Relaxed structures: YMn7O12

One point defect at a time was put into YMn7O12: O vacancy; Mn vacancy (4-fold site). The perfect cell has 40 atoms. Its lattice was held, and the atoms relaxed.

YMn7O12 (Im-3), spin-polarized, not the ground state, relaxed in r2SCAN:
{"group": "Im-3", "cell": {"a": 7.403}, "sites": [["Mn", "6b", 0, 0, 0.5], ["Mn", "8c", 0.25, 0.25, 0.25], ["O", "24g", 0, 0.3048, 0.1737], ["Y", "2a", 0, 0, 0]]}

A neutral O vacancy in YMn7O12 (Im-3), 40-atom cell, spin-polarized, not the ground state, relaxed in r2SCAN:
39
Lattice="0 -7.4034 0 0 0 7.4034 -7.4034 0 0" pbc="T T T"
Mn -3.673 -7.319 0
O -5.215 -6.066 0
Mn -3.711 -3.857 0
Mn -0.083 -3.724 0
O -5.242 -1.316 0
O -2.101 -1.109 0
Y -7.271 -0.069 0
O -0.066 -5.169 1.264
O -0.012 -2.288 1.308
O -2.413 -3.736 1.393
O -4.982 -3.745 1.467
Mn -1.872 -5.559 1.818
Mn -5.54 -1.882 1.846
Mn -1.838 -1.824 1.824
Mn -5.578 -5.557 1.856
O -6.118 -0.003 2.242
O -1.299 -7.337 2.268
O -3.684 -5.984 2.398
O -3.677 -1.46 2.4
Mn -7.402 -7.308 3.702
O -6.034 -5.034 3.702
O -1.466 -4.891 3.702
Y -3.627 -3.683 3.702
Mn -0.02 -3.672 3.702
O -5.92 -2.433 3.702
O -1.453 -2.371 3.702
Mn -3.641 -0.018 3.702
O -3.684 -5.984 5.006
O -3.677 -1.46 5.004
O -1.299 -7.337 5.135
O -6.118 -0.003 5.161
Mn -5.578 -5.557 5.548
Mn -1.872 -5.559 5.585
Mn -5.54 -1.882 5.558
Mn -1.838 -1.824 5.579
O -4.982 -3.745 5.937
O -2.413 -3.736 6.011
O -0.066 -5.169 6.139
O -0.012 -2.288 6.095

A neutral O vacancy in YMn7O12 (Im-3), 40-atom cell, spin-polarized, not the ground state, relaxed in PBEsol:
39
Lattice="0 -7.3289 0 0 0 7.3289 -7.3289 0 0" pbc="T T T"
Mn -3.618 -7.221 0
O -5.126 -5.994 0
Mn -3.666 -3.801 0
Mn -0.075 -3.684 0
O -5.153 -1.267 0
O -2.109 -1.104 0
Y -7.231 -0.062 0
O -0.043 -5.13 1.258
O 0 -2.248 1.291
O -2.373 -3.678 1.394
O -4.93 -3.687 1.456
Mn -5.525 -5.496 1.836
Mn -1.854 -5.507 1.8
Mn -5.486 -1.855 1.822
Mn -1.823 -1.813 1.813
O -1.29 -7.299 2.217
O -6.048 -0.012 2.22
O -3.666 -5.914 2.362
O -3.654 -1.454 2.377
Mn -0.007 -7.267 3.664
O -5.938 -4.976 3.664
O -1.45 -4.895 3.664
Y -3.624 -3.644 3.664
Mn -0.016 -3.649 3.664
O -5.861 -2.402 3.664
O -1.45 -2.363 3.664
Mn -3.657 -0.017 3.664
O -3.666 -5.914 4.967
O -3.654 -1.454 4.952
O -1.29 -7.299 5.112
O -6.048 -0.012 5.108
Mn -5.525 -5.496 5.493
Mn -1.854 -5.507 5.529
Mn -5.486 -1.855 5.507
Mn -1.823 -1.813 5.516
O -4.93 -3.687 5.873
O -2.373 -3.678 5.935
O 0 -2.248 6.038
O -0.043 -5.13 6.071

A neutral Mn vacancy (4-fold site) in YMn7O12 (Im-3), 40-atom cell, spin-polarized, not the ground state, relaxed in r2SCAN:
{"group": "Pmmm", "cell": {"a": 7.403, "b": 7.403, "c": 7.403}, "sites": [["Mn", "8A", 0.2434, 0.252, 0.2483], ["Mn", "1b", 0.5, 0, 0], ["Mn", "1c", 0, 0, 0.5], ["Mn", "1d", 0.5, 0, 0.5], ["Mn", "1f", 0.5, 0.5, 0], ["Mn", "1g", 0, 0.5, 0.5], ["O", "4u", 0, 0.2764, 0.1853], ["O", "4v", 0.5, 0.1978, 0.3241], ["O", "4w", 0.1832, 0, 0.3119], ["O", "4x", 0.3263, 0.5, 0.2], ["O", "4y", 0.305, 0.1751, 0], ["O", "4z", 0.195, 0.3267, 0.5], ["Y", "1a", 0, 0, 0], ["Y", "1h", 0.5, 0.5, 0.5]]}

A neutral Mn vacancy (4-fold site) in YMn7O12 (Im-3), 40-atom cell, spin-polarized, not the ground state, relaxed in PBEsol:
{"group": "Pmmm", "cell": {"a": 7.329, "b": 7.329, "c": 7.329}, "sites": [["Mn", "8A", 0.2435, 0.2525, 0.2482], ["Mn", "1b", 0.5, 0, 0], ["Mn", "1c", 0, 0, 0.5], ["Mn", "1d", 0.5, 0, 0.5], ["Mn", "1f", 0.5, 0.5, 0], ["Mn", "1g", 0, 0.5, 0.5], ["O", "4u", 0, 0.2791, 0.1836], ["O", "4v", 0.5, 0.1981, 0.3239], ["O", "4w", 0.1822, 0, 0.3105], ["O", "4x", 0.3264, 0.5, 0.2], ["O", "4y", 0.3041, 0.1754, 0], ["O", "4z", 0.1959, 0.3266, 0.5], ["Y", "1a", 0, 0, 0], ["Y", "1h", 0.5, 0.5, 0.5]]}
